Relaxed structures: BaSrSn2N4

A uniaxial stress strained BaSrSn2N4 along [110]. Positive strain is tensile. The atoms and the rest of the lattice relaxed, so that the only stress is the imposed one.

BaSrSn2N4 (I-4), relaxed in r2SCAN+rVV10 (our DFT code):
{"group": "I-4", "cell": {"a": 6.025, "c": 7.733}, "sites": [["Ba", "2c", 0, 0.5, 0.25], ["N", "8g", 0.1743, 0.2585, 0.6161], ["Sn", "2b", 0, 0, 0.5], ["Sn", "2d", 0, 0.5, 0.75], ["Sr", "2a", 0, 0, 0]]}

BaSrSn2N4 (I-4), relaxed in vdW-DF-cx (SIESTA):
{"group": "I-4", "cell": {"a": 6.118, "c": 7.633}, "sites": [["Ba", "2c", 0, 0.5, 0.25], ["N", "8g", 0.1809, 0.2591, 0.615], ["Sn", "2b", 0, 0, 0.5], ["Sn", "2d", 0, 0.5, 0.75], ["Sr", "2a", 0, 0, 0]]}

BaSrSn2N4 (I-4), -1% uniaxial strain along [110], relaxed in r2SCAN (our DFT code):
{"group": "C2", "cell": {"a": 8.434, "b": 7.872, "c": 6.015, "beta": 134.5}, "sites": [["Ba", "2b", 0, 0.2467, 0.5], ["N", "4c", 0.1737, 0.6191, 0.9152], ["N", "4c", 0.2416, 0.8861, 0.5683], ["Sn", "2a", 0, 0.4989, 0], ["Sn", "2b", 0, 0.7491, 0.5], ["Sr", "2a", 0, 0.995, 0]]}

BaSrSn2N4 (I-4), -1% uniaxial strain along [110], relaxed in PBEsol (our DFT code):
{"group": "C2", "cell": {"a": 8.41, "b": 7.754, "c": 6.0, "beta": 134.48}, "sites": [["Ba", "2b", 0, 0.2464, 0.5], ["N", "4c", 0.1779, 0.6192, 0.9195], ["N", "4c", 0.2416, 0.8866, 0.5643], ["Sn", "2a", 0, 0.4986, 0], ["Sn", "2b", 0, 0.749, 0.5], ["Sr", "2a", 0, 0.9945, 0]]}

BaSrSn2N4 (I-4), -1% uniaxial strain along [110], relaxed in r2SCAN+rVV10 (our DFT code):
{"group": "C2", "cell": {"a": 8.436, "b": 7.747, "c": 6.018, "beta": 134.49}, "sites": [["Ba", "2b", 0, 0.2466, 0.5], ["N", "4c", 0.1746, 0.6189, 0.9162], ["N", "4c", 0.2414, 0.8866, 0.5673], ["Sn", "2a", 0, 0.4986, 0], ["Sn", "2b", 0, 0.749, 0.5], ["Sr", "2a", 0, 0.9947, 0]]}

BaSrSn2N4 (I-4), -1% uniaxial strain along [110], relaxed in vdW-DF-cx (SIESTA):
{"group": "C2", "cell": {"a": 8.565, "b": 7.634, "c": 6.115, "beta": 134.43}, "sites": [["Ba", "2b", 0, 0.246, 0.5], ["N", "4c", 0.1812, 0.6186, 0.9224], ["N", "4c", 0.2406, 0.8885, 0.56], ["Sn", "2a", 0, 0.498, 0], ["Sn", "2b", 0, 0.7486, 0.5], ["Sr", "2a", 0, 0.9931, 0]]}

BaSrSn2N4 (I-4), -0.5% uniaxial strain along [110], relaxed in r2SCAN (our DFT code):
{"group": "C2", "cell": {"a": 8.477, "b": 7.862, "c": 6.02, "beta": 134.75}, "sites": [["Ba", "2b", 0, 0.2483, 0.5], ["N", "4c", 0.1735, 0.6178, 0.9151], ["N", "4c", 0.2415, 0.8848, 0.5683], ["Sn", "2a", 0, 0.4994, 0], ["Sn", "2b", 0, 0.7496, 0.5], ["Sr", "2a", 0, 0.9975, 0]]}

BaSrSn2N4 (I-4), -0.5% uniaxial strain along [110], relaxed in PBEsol (our DFT code):
{"group": "C2", "cell": {"a": 8.452, "b": 7.748, "c": 6.004, "beta": 134.74}, "sites": [["Ba", "2b", 0, 0.2482, 0.5], ["N", "4c", 0.1777, 0.6177, 0.9193], ["N", "4c", 0.2416, 0.8852, 0.5642], ["Sn", "2a", 0, 0.4993, 0], ["Sn", "2b", 0, 0.7495, 0.5], ["Sr", "2a", 0, 0.9972, 0]]}

BaSrSn2N4 (I-4), -0.5% uniaxial strain along [110], relaxed in r2SCAN+rVV10 (our DFT code):
{"group": "C2", "cell": {"a": 8.479, "b": 7.74, "c": 6.022, "beta": 134.74}, "sites": [["Ba", "2b", 0, 0.2483, 0.5], ["N", "4c", 0.1744, 0.6175, 0.9159], ["N", "4c", 0.2414, 0.8853, 0.5673], ["Sn", "2a", 0, 0.4993, 0], ["Sn", "2b", 0, 0.7495, 0.5], ["Sr", "2a", 0, 0.9973, 0]]}

BaSrSn2N4 (I-4), -0.5% uniaxial strain along [110], relaxed in vdW-DF-cx (SIESTA):
{"group": "C2", "cell": {"a": 8.609, "b": 7.631, "c": 6.117, "beta": 134.71}, "sites": [["Ba", "2b", 0, 0.2479, 0.5], ["N", "4c", 0.1811, 0.6169, 0.9221], ["N", "4c", 0.2407, 0.8869, 0.5599], ["Sn", "2a", 0, 0.499, 0], ["Sn", "2b", 0, 0.7493, 0.5], ["Sr", "2a", 0, 0.9963, 0]]}

BaSrSn2N4 (I-4), +0.5% uniaxial strain along [110], relaxed in r2SCAN (our DFT code):
{"group": "C2", "cell": {"a": 8.489, "b": 7.843, "c": 6.028, "beta": 134.75}, "sites": [["Ba", "2b", 0, 0.7517, 0.5], ["N", "4c", 0.1734, 0.3823, 0.915], ["N", "4c", 0.2416, 0.1151, 0.5684], ["Sn", "2a", 0, 0.5006, 0], ["Sn", "2b", 0, 0.2504, 0.5], ["Sr", "2a", 0, 0.0025, 0]]}

BaSrSn2N4 (I-4), +0.5% uniaxial strain along [110], relaxed in PBEsol (our DFT code):
{"group": "C2", "cell": {"a": 8.46, "b": 7.735, "c": 6.009, "beta": 134.74}, "sites": [["Ba", "2b", 0, 0.7518, 0.5], ["N", "4c", 0.1776, 0.3823, 0.9192], ["N", "4c", 0.2416, 0.1148, 0.5643], ["Sn", "2a", 0, 0.5007, 0], ["Sn", "2b", 0, 0.2505, 0.5], ["Sr", "2a", 0, 0.0028, 0]]}

BaSrSn2N4 (I-4), +0.5% uniaxial strain along [110], relaxed in r2SCAN+rVV10 (our DFT code):
{"group": "C2", "cell": {"a": 8.488, "b": 7.726, "c": 6.028, "beta": 134.74}, "sites": [["Ba", "2b", 0, 0.7517, 0.5], ["N", "4c", 0.1743, 0.3825, 0.9159], ["N", "4c", 0.2415, 0.1147, 0.5674], ["Sn", "2a", 0, 0.5007, 0], ["Sn", "2b", 0, 0.2505, 0.5], ["Sr", "2a", 0, 0.0027, 0]]}

BaSrSn2N4 (I-4), +0.5% uniaxial strain along [110], relaxed in vdW-DF-cx (SIESTA):
{"group": "C2", "cell": {"a": 8.608, "b": 7.632, "c": 6.117, "beta": 134.71}, "sites": [["Ba", "2b", 0, 0.7521, 0.5], ["N", "4c", 0.1811, 0.3831, 0.9221], ["N", "4c", 0.2406, 0.1131, 0.5599], ["Sn", "2a", 0, 0.501, 0], ["Sn", "2b", 0, 0.2507, 0.5], ["Sr", "2a", 0, 0.0037, 0]]}

BaSrSn2N4 (I-4), +1% uniaxial strain along [110], relaxed in r2SCAN (our DFT code):
{"group": "C2", "cell": {"a": 8.457, "b": 7.834, "c": 6.032, "beta": 134.5}, "sites": [["Ba", "2b", 0, 0.7533, 0.5], ["N", "4c", 0.1734, 0.3809, 0.9151], ["N", "4c", 0.2416, 0.1139, 0.5686], ["Sn", "2a", 0, 0.5012, 0], ["Sn", "2b", 0, 0.2509, 0.5], ["Sr", "2a", 0, 0.005, 0]]}

BaSrSn2N4 (I-4), +1% uniaxial strain along [110], relaxed in PBEsol (our DFT code):
{"group": "C2", "cell": {"a": 8.425, "b": 7.728, "c": 6.012, "beta": 134.47}, "sites": [["Ba", "2b", 0, 0.7537, 0.5], ["N", "4c", 0.1777, 0.3808, 0.9194], ["N", "4c", 0.2416, 0.1134, 0.5645], ["Sn", "2a", 0, 0.5014, 0], ["Sn", "2b", 0, 0.2511, 0.5], ["Sr", "2a", 0, 0.0056, 0]]}

BaSrSn2N4 (I-4), +1% uniaxial strain along [110], relaxed in r2SCAN+rVV10 (our DFT code):
{"group": "C2", "cell": {"a": 8.454, "b": 7.719, "c": 6.031, "beta": 134.48}, "sites": [["Ba", "2b", 0, 0.7534, 0.5], ["N", "4c", 0.1744, 0.381, 0.916], ["N", "4c", 0.2415, 0.1134, 0.5676], ["Sn", "2a", 0, 0.5014, 0], ["Sn", "2b", 0, 0.251, 0.5], ["Sr", "2a", 0, 0.0054, 0]]}

BaSrSn2N4 (I-4), +1% uniaxial strain along [110], relaxed in vdW-DF-cx (SIESTA):
{"group": "C2", "cell": {"a": 8.565, "b": 7.631, "c": 6.117, "beta": 134.42}, "sites": [["Ba", "2b", 0, 0.7541, 0.5], ["N", "4c", 0.1812, 0.3813, 0.9225], ["N", "4c", 0.2405, 0.1114, 0.56], ["Sn", "2a", 0, 0.5021, 0], ["Sn", "2b", 0, 0.2515, 0.5], ["Sr", "2a", 0, 0.0071, 0]]}

BaSrSn2N4 (I-4), +1% uniaxial strain along [110], other dimensions held, relaxed in r2SCAN (our DFT code):
{"group": "C2", "cell": {"a": 8.52, "b": 7.853, "c": 6.054, "beta": 134.71}, "sites": [["Ba", "2b", 0, 0.752, 0.5], ["N", "4c", 0.1726, 0.3819, 0.9144], ["N", "4c", 0.2417, 0.1151, 0.5694], ["Sn", "2a", 0, 0.5007, 0], ["Sn", "2b", 0, 0.2505, 0.5], ["Sr", "2a", 0, 0.0029, 0]]}

BaSrSn2N4 (I-4), +1% uniaxial strain along [110], other dimensions held, relaxed in PBEsol (our DFT code):
{"group": "C2", "cell": {"a": 8.495, "b": 7.741, "c": 6.037, "beta": 134.71}, "sites": [["Ba", "2b", 0, 0.752, 0.5], ["N", "4c", 0.1768, 0.382, 0.9186], ["N", "4c", 0.2417, 0.1148, 0.5652], ["Sn", "2a", 0, 0.5008, 0], ["Sn", "2b", 0, 0.2506, 0.5], ["Sr", "2a", 0, 0.003, 0]]}

BaSrSn2N4 (I-4), +1% uniaxial strain along [110], other dimensions held, relaxed in r2SCAN+rVV10 (our DFT code):
{"group": "C2", "cell": {"a": 8.521, "b": 7.733, "c": 6.056, "beta": 134.71}, "sites": [["Ba", "2b", 0, 0.7519, 0.5], ["N", "4c", 0.1736, 0.3822, 0.9152], ["N", "4c", 0.2416, 0.1147, 0.5683], ["Sn", "2a", 0, 0.5008, 0], ["Sn", "2b", 0, 0.2506, 0.5], ["Sr", "2a", 0, 0.003, 0]]}

BaSrSn2N4 (I-4), +1% uniaxial strain along [110], other dimensions held, relaxed in vdW-DF-cx (SIESTA):
{"group": "C2", "cell": {"a": 8.652, "b": 7.633, "c": 6.148, "beta": 134.71}, "sites": [["Ba", "2b", 0, 0.7521, 0.5], ["N", "4c", 0.1803, 0.383, 0.9214], ["N", "4c", 0.2408, 0.1134, 0.5609], ["Sn", "2a", 0, 0.501, 0], ["Sn", "2b", 0, 0.2507, 0.5], ["Sr", "2a", 0, 0.0035, 0]]}
